Relaxed structures: Ga2TaAsO8

Biaxial strain was applied to Ga2TaAsO8 in the (010) plane. Positive strain is tensile. Indices refer to the conventional cell of the ordered crystal (Cmmm). The atoms and the rest of the lattice relaxed, so that the only stress is the imposed one.

Ga2TaAsO8 (Cmmm), relaxed in LDA (VASP):
{"group": "Cmmm", "cell": {"a": 6.273, "b": 6.454, "c": 5.942}, "sites": [["As", "2c", 0, 0.5, 0.5], ["Ga", "4k", 0, 0, 0.2557], ["O", "4g", 0.1915, 0, 0], ["O", "4h", 0.208, 0, 0.5], ["O", "8n", 0, 0.3099, 0.2645], ["Ta", "2b", 0, 0.5, 0]]}

Ga2TaAsO8 (Cmmm), relaxed in r2SCAN+D3(BJ)-ATM+SOC (our DFT code):
{"group": "Cmmm", "cell": {"a": 6.291, "b": 6.502, "c": 5.942}, "sites": [["As", "2c", 0, 0.5, 0.5], ["Ga", "4k", 0, 0, 0.2564], ["O", "4g", 0.1921, 0, 0], ["O", "4h", 0.2092, 0, 0.5], ["O", "8n", 0, 0.311, 0.2656], ["Ta", "2b", 0, 0.5, 0]]}

Ga2TaAsO8 (Cmmm), -1.2% biaxial strain in the (010) plane, relaxed in r2SCAN (our DFT code):
{"group": "Cmmm", "cell": {"a": 6.226, "b": 6.575, "c": 5.876}, "sites": [["As", "2c", 0, 0.5, 0.5], ["Ga", "4k", 0, 0, 0.2564], ["O", "4g", 0.191, 0, 0], ["O", "4h", 0.2083, 0, 0.5], ["O", "8n", 0, 0.3114, 0.2659], ["Ta", "2b", 0, 0.5, 0]]}

Ga2TaAsO8 (Cmmm), -1.2% biaxial strain in the (010) plane, relaxed in PBEsol (our DFT code):
{"group": "Cmmm", "cell": {"a": 6.238, "b": 6.593, "c": 5.888}, "sites": [["As", "2c", 0, 0.5, 0.5], ["Ga", "4k", 0, 0, 0.2557], ["O", "4g", 0.191, 0, 0], ["O", "4h", 0.2074, 0, 0.5], ["O", "8n", 0, 0.3115, 0.2647], ["Ta", "2b", 0, 0.5, 0]]}

Ga2TaAsO8 (Cmmm), -1.2% biaxial strain in the (010) plane, relaxed in LDA (VASP):
{"group": "Cmmm", "cell": {"a": 6.198, "b": 6.506, "c": 5.87}, "sites": [["As", "2c", 0, 0.5, 0.5], ["Ga", "4k", 0, 0, 0.2559], ["O", "4g", 0.1905, 0, 0], ["O", "4h", 0.2073, 0, 0.5], ["O", "8n", 0, 0.3097, 0.2647], ["Ta", "2b", 0, 0.5, 0]]}

Ga2TaAsO8 (Cmmm), -1.2% biaxial strain in the (010) plane, relaxed in r2SCAN+D3(BJ)-ATM+SOC (our DFT code):
{"group": "Cmmm", "cell": {"a": 6.215, "b": 6.555, "c": 5.871}, "sites": [["As", "2c", 0, 0.5, 0.5], ["Ga", "4k", 0, 0, 0.2564], ["O", "4g", 0.1911, 0, 0], ["O", "4h", 0.2084, 0, 0.5], ["O", "8n", 0, 0.311, 0.2659], ["Ta", "2b", 0, 0.5, 0]]}

Ga2TaAsO8 (Cmmm), -1.2% biaxial strain in the (010) plane, relaxed in HSE06 (our DFT code):
{"group": "Cmmm", "cell": {"a": 6.216, "b": 6.596, "c": 5.858}, "sites": [["As", "2c", 0, 0.5, 0.5], ["Ga", "4k", 0, 0, 0.2568], ["O", "4g", 0.1911, 0, 0], ["O", "4h", 0.2087, 0, 0.5], ["O", "8n", 0, 0.3129, 0.2666], ["Ta", "2b", 0, 0.5, 0]]}

Ga2TaAsO8 (Cmmm), -2.4% biaxial strain in the (010) plane, relaxed in r2SCAN (our DFT code):
{"group": "Cmmm", "cell": {"a": 6.15, "b": 6.629, "c": 5.804}, "sites": [["As", "2c", 0, 0.5, 0.5], ["Ga", "4k", 0, 0, 0.2565], ["O", "4g", 0.1901, 0, 0], ["O", "4h", 0.2077, 0, 0.5], ["O", "8n", 0, 0.3113, 0.266], ["Ta", "2b", 0, 0.5, 0]]}

Ga2TaAsO8 (Cmmm), -2.4% biaxial strain in the (010) plane, relaxed in PBEsol (our DFT code):
{"group": "Cmmm", "cell": {"a": 6.162, "b": 6.646, "c": 5.816}, "sites": [["As", "2c", 0, 0.5, 0.5], ["Ga", "4k", 0, 0, 0.2559], ["O", "4g", 0.1901, 0, 0], ["O", "4h", 0.2069, 0, 0.5], ["O", "8n", 0, 0.3113, 0.2649], ["Ta", "2b", 0, 0.5, 0]]}

Ga2TaAsO8 (Cmmm), -2.4% biaxial strain in the (010) plane, relaxed in LDA (VASP):
{"group": "Cmmm", "cell": {"a": 6.122, "b": 6.559, "c": 5.799}, "sites": [["As", "2c", 0, 0.5, 0.5], ["Ga", "4k", 0, 0, 0.256], ["O", "4g", 0.1895, 0, 0], ["O", "4h", 0.2067, 0, 0.5], ["O", "8n", 0, 0.3095, 0.2649], ["Ta", "2b", 0, 0.5, 0]]}

Ga2TaAsO8 (Cmmm), -2.4% biaxial strain in the (010) plane, relaxed in r2SCAN+D3(BJ)-ATM+SOC (our DFT code):
{"group": "Cmmm", "cell": {"a": 6.14, "b": 6.607, "c": 5.799}, "sites": [["As", "2c", 0, 0.5, 0.5], ["Ga", "4k", 0, 0, 0.2565], ["O", "4g", 0.1901, 0, 0], ["O", "4h", 0.2079, 0, 0.5], ["O", "8n", 0, 0.3109, 0.266], ["Ta", "2b", 0, 0.5, 0]]}

Ga2TaAsO8 (Cmmm), -2.4% biaxial strain in the (010) plane, relaxed in HSE06 (our DFT code):
{"group": "Cmmm", "cell": {"a": 6.141, "b": 6.652, "c": 5.787}, "sites": [["As", "2c", 0, 0.5, 0.5], ["Ga", "4k", 0, 0, 0.2568], ["O", "4g", 0.1901, 0, 0], ["O", "4h", 0.208, 0, 0.5], ["O", "8n", 0, 0.3129, 0.2667], ["Ta", "2b", 0, 0.5, 0]]}

Ga2TaAsO8 (Cmmm), -3.6% biaxial strain in the (010) plane, relaxed in r2SCAN (our DFT code):
{"group": "Cmmm", "cell": {"a": 6.074, "b": 6.683, "c": 5.733}, "sites": [["As", "2c", 0, 0.5, 0.5], ["Ga", "4k", 0, 0, 0.2565], ["O", "4g", 0.1892, 0, 0], ["O", "4h", 0.2073, 0, 0.5], ["O", "8n", 0, 0.3111, 0.2661], ["Ta", "2b", 0, 0.5, 0]]}

Ga2TaAsO8 (Cmmm), -3.6% biaxial strain in the (010) plane, relaxed in PBEsol (our DFT code):
{"group": "Cmmm", "cell": {"a": 6.086, "b": 6.701, "c": 5.745}, "sites": [["As", "2c", 0, 0.5, 0.5], ["Ga", "4k", 0, 0, 0.256], ["O", "4g", 0.1892, 0, 0], ["O", "4h", 0.2065, 0, 0.5], ["O", "8n", 0, 0.3111, 0.265], ["Ta", "2b", 0, 0.5, 0]]}

Ga2TaAsO8 (Cmmm), -3.6% biaxial strain in the (010) plane, relaxed in LDA (VASP):
{"group": "Cmmm", "cell": {"a": 6.047, "b": 6.612, "c": 5.728}, "sites": [["As", "2c", 0, 0.5, 0.5], ["Ga", "4k", 0, 0, 0.2561], ["O", "4g", 0.1886, 0, 0], ["O", "4h", 0.2062, 0, 0.5], ["O", "8n", 0, 0.3092, 0.265], ["Ta", "2b", 0, 0.5, 0]]}

Ga2TaAsO8 (Cmmm), -3.6% biaxial strain in the (010) plane, relaxed in r2SCAN+D3(BJ)-ATM+SOC (our DFT code):
{"group": "Cmmm", "cell": {"a": 6.064, "b": 6.66, "c": 5.728}, "sites": [["As", "2c", 0, 0.5, 0.5], ["Ga", "4k", 0, 0, 0.2566], ["O", "4g", 0.1893, 0, 0], ["O", "4h", 0.2074, 0, 0.5], ["O", "8n", 0, 0.3107, 0.2661], ["Ta", "2b", 0, 0.5, 0]]}

Ga2TaAsO8 (Cmmm), -3.6% biaxial strain in the (010) plane, relaxed in HSE06 (our DFT code):
{"group": "Cmmm", "cell": {"a": 6.065, "b": 6.708, "c": 5.716}, "sites": [["As", "2c", 0, 0.5, 0.5], ["Ga", "4k", 0, 0, 0.2568], ["O", "4g", 0.1892, 0, 0], ["O", "4h", 0.2075, 0, 0.5], ["O", "8n", 0, 0.3128, 0.2668], ["Ta", "2b", 0, 0.5, 0]]}

Ga2TaAsO8 (Cmmm), -3.6% biaxial strain in the (010) plane, other dimensions held, relaxed in r2SCAN (our DFT code):
{"group": "Cmmm", "cell": {"a": 6.074, "b": 6.522, "c": 5.733}, "sites": [["As", "2c", 0, 0.5, 0.5], ["Ga", "4k", 0, 0, 0.2569], ["O", "4g", 0.1898, 0, 0], ["O", "4h", 0.2087, 0, 0.5], ["O", "8n", 0, 0.3086, 0.2664], ["Ta", "2b", 0, 0.5, 0]]}

Ga2TaAsO8 (Cmmm), -3.6% biaxial strain in the (010) plane, other dimensions held, relaxed in PBEsol (our DFT code):
{"group": "Cmmm", "cell": {"a": 6.086, "b": 6.539, "c": 5.745}, "sites": [["As", "2c", 0, 0.5, 0.5], ["Ga", "4k", 0, 0, 0.2564], ["O", "4g", 0.1898, 0, 0], ["O", "4h", 0.2078, 0, 0.5], ["O", "8n", 0, 0.3086, 0.2654], ["Ta", "2b", 0, 0.5, 0]]}

Ga2TaAsO8 (Cmmm), -3.6% biaxial strain in the (010) plane, other dimensions held, relaxed in LDA (VASP):
{"group": "Cmmm", "cell": {"a": 6.047, "b": 6.454, "c": 5.728}, "sites": [["As", "2c", 0, 0.5, 0.5], ["Ga", "4k", 0, 0, 0.2565], ["O", "4g", 0.1892, 0, 0], ["O", "4h", 0.2075, 0, 0.5], ["O", "8n", 0, 0.3069, 0.2654], ["Ta", "2b", 0, 0.5, 0]]}

Ga2TaAsO8 (Cmmm), -3.6% biaxial strain in the (010) plane, other dimensions held, relaxed in r2SCAN+D3(BJ)-ATM+SOC (our DFT code):
{"group": "Cmmm", "cell": {"a": 6.064, "b": 6.502, "c": 5.728}, "sites": [["As", "2c", 0, 0.5, 0.5], ["Ga", "4k", 0, 0, 0.257], ["O", "4g", 0.1898, 0, 0], ["O", "4h", 0.2087, 0, 0.5], ["O", "8n", 0, 0.3083, 0.2664], ["Ta", "2b", 0, 0.5, 0]]}

Ga2TaAsO8 (Cmmm), -3.6% biaxial strain in the (010) plane, other dimensions held, relaxed in HSE06 (our DFT code):
{"group": "Cmmm", "cell": {"a": 6.065, "b": 6.54, "c": 5.716}, "sites": [["As", "2c", 0, 0.5, 0.5], ["Ga", "4k", 0, 0, 0.2572], ["O", "4g", 0.1899, 0, 0], ["O", "4h", 0.209, 0, 0.5], ["O", "8n", 0, 0.3099, 0.267], ["Ta", "2b", 0, 0.5, 0]]}
